Relaxed structures: In3Se4

The amount of Al in In3Se4 was varied, by putting it in place of one In atom in cells of 56, 28 and 14 atoms. In each cell the atoms and the lattice relaxed.

In3Se4 (P-43m), relaxed in PBEsol+D3(BJ) (VASP):
{"group": "P-43m", "cell": {"a": 5.831}, "sites": [["In", "3c", 0, 0.5, 0.5], ["Se", "4e", 0.2209, 0.2209, 0.2209]]}

In3Se4 (P-43m), relaxed in HSE06 (our DFT code):
{"group": "P-43m", "cell": {"a": 6.048}, "sites": [["In", "3c", 0, 0.5, 0.5], ["Se", "4e", 0.2384, 0.2384, 0.2384]]}

In3Se4 (P-43m), relaxed in LDA (CP2K):
{"group": "P-43m", "cell": {"a": 5.881}, "sites": [["In", "3c", 0, 0.5, 0.5], ["Se", "4e", 0.2256, 0.2256, 0.2256]]}

Al substituting for In in In3Se4 (P-43m), 4.17% Al, relaxed in PBEsol (our DFT code):
{"group": "P-42m", "cell": {"a": 11.951, "c": 11.718}, "sites": [["Al", "1d", 0.5, 0.5, 0], ["In", "1a", 0, 0, 0], ["In", "1b", 0.5, 0.5, 0.5], ["In", "1c", 0, 0, 0.5], ["In", "2e", 0, 0.5, 0], ["In", "2f", 0, 0.5, 0.5], ["In", "8o", 0.0004, 0.2503, 0.7502], ["In", "8o", 0.2529, 0.4987, 0.2449], ["Se", "4n", 0.1348, 0.1348, 0.8869], ["Se", "4n", 0.1356, 0.1356, 0.3856], ["Se", "4n", 0.3648, 0.3648, 0.3858], ["Se", "4n", 0.3758, 0.3758, 0.8979], ["Se", "8o", 0.1346, 0.3624, 0.1116], ["Se", "8o", 0.1371, 0.3661, 0.6184]]}

Al substituting for In in In3Se4 (P-43m), 8.33% Al, relaxed in PBEsol (our DFT code):
{"group": "I-42m", "cell": {"a": 12.312, "c": 10.974}, "sites": [["Al", "2b", 0, 0, 0.5], ["In", "2a", 0, 0, 0], ["In", "4c", 0, 0.5, 0], ["In", "16j", 0.0026, 0.2479, 0.2547], ["Se", "8i", 0.123, 0.123, 0.6022], ["Se", "8i", 0.1334, 0.1334, 0.1094], ["Se", "16j", 0.1305, 0.3637, 0.8882]]}

Al substituting for In in In3Se4 (P-43m), 8.33% Al, relaxed in r2SCAN (our DFT code):
{"group": "I-42m", "cell": {"a": 12.511, "c": 10.995}, "sites": [["Al", "2b", 0, 0, 0.5], ["In", "2a", 0, 0, 0], ["In", "4c", 0, 0.5, 0], ["In", "16j", 0.0023, 0.2479, 0.2552], ["Se", "8i", 0.1202, 0.1202, 0.6041], ["Se", "8i", 0.1304, 0.1304, 0.1127], ["Se", "16j", 0.1276, 0.3669, 0.8856]]}

Al substituting for In in In3Se4 (P-43m), 8.33% Al, relaxed in HSE06 (our DFT code):
{"group": "I-42m", "cell": {"a": 12.521, "c": 11.07}, "sites": [["Al", "2b", 0, 0, 0.5], ["In", "2a", 0, 0, 0], ["In", "4c", 0, 0.5, 0], ["In", "16j", 0.0023, 0.2478, 0.2554], ["Se", "8i", 0.1195, 0.1195, 0.6053], ["Se", "8i", 0.1292, 0.1292, 0.1142], ["Se", "16j", 0.1265, 0.368, 0.8842]]}

Al substituting for In in In3Se4 (P-43m), 16.7% Al, relaxed in PBEsol (our DFT code):
{"group": "I-4m2", "cell": {"a": 9.151, "c": 9.384}, "sites": [["Al", "2c", 0, 0.5, 0.25], ["In", "2d", 0, 0.5, 0.75], ["In", "8g", 0.2441, 0.2441, 0.5], ["Se", "8i", 0, 0.2316, 0.657], ["Se", "8i", 0, 0.2607, 0.143]]}

Al substituting for In in In3Se4 (P-43m), 16.7% Al, relaxed in PBEsol+D3(BJ) (VASP):
{"group": "I-4m2", "cell": {"a": 9.208, "c": 8.456}, "sites": [["Al", "2c", 0, 0.5, 0.25], ["In", "2d", 0, 0.5, 0.75], ["In", "8g", 0.2406, 0.2406, 0], ["Se", "8i", 0, 0.2244, 0.829], ["Se", "8i", 0, 0.2595, 0.3565]]}

Al substituting for In in In3Se4 (P-43m), 16.7% Al, relaxed in r2SCAN (our DFT code):
{"group": "I-4m2", "cell": {"a": 9.099, "c": 10.027}, "sites": [["Al", "2c", 0, 0.5, 0.25], ["In", "2d", 0, 0.5, 0.75], ["In", "8g", 0.2451, 0.2451, 0.5], ["Se", "8i", 0, 0.2355, 0.6493], ["Se", "8i", 0, 0.2644, 0.1395]]}

Al substituting for In in In3Se4 (P-43m), 16.7% Al, relaxed in HSE06 (our DFT code):
{"group": "I-4m2", "cell": {"a": 9.016, "c": 10.367}, "sites": [["Al", "2c", 0, 0.5, 0.25], ["In", "2d", 0, 0.5, 0.75], ["In", "8g", 0.2463, 0.2463, 0.5], ["Se", "8i", 0, 0.2377, 0.6448], ["Se", "8i", 0, 0.264, 0.1395]]}

Al substituting for In in In3Se4 (P-43m), 16.7% Al, relaxed in LDA (CP2K):
{"group": "I-4m2", "cell": {"a": 9.001, "c": 9.486}, "sites": [["Al", "2c", 0, 0.5, 0.25], ["In", "2d", 0, 0.5, 0.75], ["In", "8g", 0.2433, 0.2433, 0.5], ["Se", "8i", 0, 0.2279, 0.658], ["Se", "8i", 0, 0.2591, 0.1429]]}
